Relaxed structures: Ca2N

Films of Ca2N with (11-20) faces were cut to different thicknesses. Each has the bulk's composition, and bare surfaces. The in-plane lattice was held at the bulk's, and all atoms relaxed.

The (11-20) surface of Ca2N (R-3m), 3.6 Å film, relaxed in PBEsol (VASP):
6
Lattice="6.6692 -0.0028 0 -1.9005 5.8704 0 0 0 14.7809" pbc="T T F"
Ca 0.694 1.823 6.444
Ca 4.075 4.045 6.444
N 0 0 7.42
N -0.95 2.935 7.361
Ca 5.025 1.109 8.337
Ca -0.256 4.758 8.337

The (11-20) surface of Ca2N (R-3m), 5.3 Å film, relaxed in PBEsol (VASP):
9
Lattice="6.6692 -0.0028 0 -1.9005 5.8704 0 0 0 16.5617" pbc="T T F"
Ca 0.735 1.573 6.546
Ca 4.033 4.294 6.546
N -0.95 2.935 6.741
N 0 0 8.281
Ca 4.785 1.513 8.281
Ca -0.016 4.354 8.281
N -0.95 2.935 9.821
Ca 0.735 1.573 10.016
Ca 4.033 4.294 10.016

The (11-20) surface of Ca2N (R-3m), 7.1 Å film, relaxed in PBEsol (VASP):
12
Lattice="6.6692 -0.0028 0 -1.9005 5.8704 0 0 0 18.3426" pbc="T T F"
Ca 0.705 1.594 6.489
Ca 4.064 4.274 6.489
N -0.95 2.935 6.923
N 0 0 8.042
Ca 4.832 1.489 8.369
Ca -0.063 4.379 8.369
Ca 0.887 1.444 9.974
Ca 3.881 4.424 9.974
N -0.95 2.935 10.301
N 0 0 11.42
Ca 5.014 1.338 11.854
Ca -0.246 4.529 11.854

The (11-20) surface of Ca2N (R-3m), 8.9 Å film, relaxed in PBEsol (VASP):
15
Lattice="6.6692 -0.0028 0 -1.9005 5.8704 0 0 0 20.1234" pbc="T T F"
Ca 0.74 1.572 6.536
Ca 4.029 4.296 6.536
N -0.95 2.935 6.78
N 0 0 8.18
Ca 4.809 1.539 8.295
Ca -0.04 4.329 8.295
Ca 0.835 1.397 10.062
N -0.95 2.935 10.062
Ca 3.934 4.47 10.062
Ca 4.809 1.539 11.828
Ca -0.04 4.329 11.828
N 0 0 11.944
N -0.95 2.935 13.344
Ca 0.74 1.572 13.588
Ca 4.029 4.296 13.588
